Computed properties of Mg3InC (Pm-3m)

This crystal was built from Ti3InC (Pm-3m) by replacing Ti by Mg.

Method
PBEsol: plane-wave DFT (our DFT code), gave the structure
PET-OMat-S: machine-learned potential, relaxed for itself

Computing times, on virtual CPUs of a shared Intel Xeon (Granite Rapids) server
Method | k-points | One run
PBEsol (our DFT code) | 9×9×9 | 9.8 s on 1 CPU
r2SCAN (our DFT code) | 9×9×9 | 11 s on 1 CPU
PET-OMat-S | n/a | under 1 s on 1 CPU
One run is the wall time to compute the 5-atom cell from scratch, at fixed geometry with those k-points, plus any analysis of its bands, orbitals and charges, which differs between methods.

The formation energy's elemental references include diamond-cubic C. The plasma energy is the unscreened one, from the bands' slopes on the Fermi surface, which was sampled on a fine grid of its own, and not on the k-mesh. It is not the plasmon's energy, which is shifted by transitions between bands. Among metals that have been measured, Drude fits to optical data mostly come within 10% of such values for simple and noble metals. They are up to about 40% lower for transition metals and their compounds, and lower still for strongly correlated ones. The resistivity is only the part that phonons cause in a perfect, ordered crystal, by the Boltzmann equation with harmonic phonons and no thermal expansion. ABINIT's is scaled to our DFT code's plasma energy. In tests, half of 39 compounds measured 1.2 to 2 times PBEsol's, in part from their defects. A third measured more, carbides often several times as much, and a few somewhat less.

Structure
The crystal is cubic (Pm-3m). Its primitive cell in fractional coordinates:
a, b, c = 4.456, 4.456, 4.456 Å; α, β, γ = 90°, 90°, 90°
C 0.5 0.5 0.5
Mg 0.5 0.5 0
Mg 0.5 0 0.5
Mg 0 0.5 0.5
In 0 0 0

Stability
At 0 K, PBEsol finds no imaginary vibration in a supercell of 135 atoms. In PBEsol it is unstable against its elements.

Properties
Property | PBEsol | PET-OMat-S
Formation energy (eV/atom) | 0.133 | 0.117
Volume per atom (Å³) | 17.70 | 18.22
Resistivity from phonons at 300 K (mean over directions), in μΩ cm | 9.9 | n/a
Drude plasma energy (mean over directions), in eV | 5.81 | n/a

It has no band gap in PBEsol, and the states at the Fermi level are mainly In p and C p. Local-orbital PBE in the program CP2K disagrees on the formation energy, giving 0.287 eV/atom.